Relaxed structures: Ga4Al2P3As3

In Ga4Al2P3As3, every As atom was replaced by Sb or Bi. Each began in the structure of Ga4Al2P3As3, and the atoms and the lattice relaxed within its symmetry.

Ga4Al2P3As3 (P-4m2), relaxed in LDA (CP2K):
{"group": "P-4m2", "cell": {"a": 3.902, "c": 16.541}, "sites": [["Al", "2g", 0, 0.5, 0.2473], ["As", "1a", 0, 0, 0], ["As", "2e", 0, 0, 0.3334], ["Ga", "2g", 0, 0.5, 0.5801], ["Ga", "2g", 0, 0.5, 0.9138], ["P", "1c", 0.5, 0.5, 0.5], ["P", "2f", 0.5, 0.5, 0.1669]]}

Ga4Al2P3Sb3 (P-4m2), relaxed in LDA (CP2K):
{"group": "P-4m2", "cell": {"a": 4.057, "c": 17.24}, "sites": [["Al", "2g", 0, 0.5, 0.241], ["Ga", "2g", 0, 0.5, 0.5744], ["Ga", "2g", 0, 0.5, 0.9084], ["P", "1c", 0.5, 0.5, 0.5], ["P", "2f", 0.5, 0.5, 0.1668], ["Sb", "1a", 0, 0, 0], ["Sb", "2e", 0, 0, 0.3338]]}

Ga4Al2P3Bi3 (P-4m2), relaxed in LDA (CP2K):
{"group": "P-4m2", "cell": {"a": 4.111, "c": 17.557}, "sites": [["Al", "2g", 0, 0.5, 0.2391], ["Bi", "1a", 0, 0, 0], ["Bi", "2e", 0, 0, 0.3337], ["Ga", "2g", 0, 0.5, 0.5723], ["Ga", "2g", 0, 0.5, 0.9059], ["P", "1c", 0.5, 0.5, 0.5], ["P", "2f", 0.5, 0.5, 0.1672]]}

Ga4Al2P3Sb3 (P-4m2), held on the lattice of Ga4Al2P3As3, relaxed in PBE (VASP):
{"group": "P-4m2", "cell": {"a": 3.977, "c": 16.857}, "sites": [["Al", "2g", 0, 0.5, 0.2397], ["Ga", "2g", 0, 0.5, 0.5736], ["Ga", "2g", 0, 0.5, 0.9072], ["P", "1c", 0.5, 0.5, 0.5], ["P", "2f", 0.5, 0.5, 0.167], ["Sb", "1a", 0, 0, 0], ["Sb", "2e", 0, 0, 0.3335]]}

Ga4Al2P3Sb3 (P-4m2), held on the lattice of Ga4Al2P3As3, relaxed in LDA (CP2K):
{"group": "P-4m2", "cell": {"a": 3.902, "c": 16.541}, "sites": [["Al", "2g", 0, 0.5, 0.2404], ["Ga", "2g", 0, 0.5, 0.5736], ["Ga", "2g", 0, 0.5, 0.9075], ["P", "1c", 0.5, 0.5, 0.5], ["P", "2f", 0.5, 0.5, 0.1669], ["Sb", "1a", 0, 0, 0], ["Sb", "2e", 0, 0, 0.3337]]}
